Relaxed structures: VWSe4

Biaxial strain was applied to a sheet of VWSe4 in its plane. Positive strain is tensile. Only the atoms relaxed in the strained cells.

A sheet of VWSe4, spin-polarized, relaxed in PBEsol (VASP):
6
Lattice="5.6935 0 0 0 3.2647 0 0 0 16.3657" pbc="T T F"
Se 3.768 0 6.553
Se 0.994 1.632 6.551
V 1.867 0 8.183
W 4.78 1.632 8.183
Se 3.768 0 9.813
Se 0.994 1.632 9.815

A sheet of VWSe4, +1% biaxial strain in its plane, spin-polarized, relaxed in PBEsol (VASP):
6
Lattice="5.7501 0 0 0 3.2974 0 0 0 16.3657" pbc="T T F"
Se 3.806 0 6.565
Se 1.003 1.649 6.566
V 1.888 0 8.183
W 4.827 1.649 8.183
Se 3.806 0 9.8
Se 1.003 1.649 9.799

A sheet of VWSe4, +2% biaxial strain in its plane, spin-polarized, relaxed in PBEsol (VASP):
6
Lattice="5.8071 0 0 0 3.3301 0 0 0 16.3657" pbc="T T F"
Se 3.844 0 6.575
Se 1.012 1.665 6.587
V 1.917 0 8.183
W 4.868 1.665 8.183
Se 3.844 0 9.791
Se 1.012 1.665 9.779

A sheet of VWSe4, +4% biaxial strain in its plane, spin-polarized, relaxed in PBEsol (VASP):
6
Lattice="5.9209 0 0 0 3.3954 0 0 0 16.3657" pbc="T T F"
Se 3.924 0 6.594
Se 1.026 1.698 6.611
V 1.96 0 8.183
W 4.957 1.698 8.183
Se 3.924 0 9.771
Se 1.026 1.698 9.755
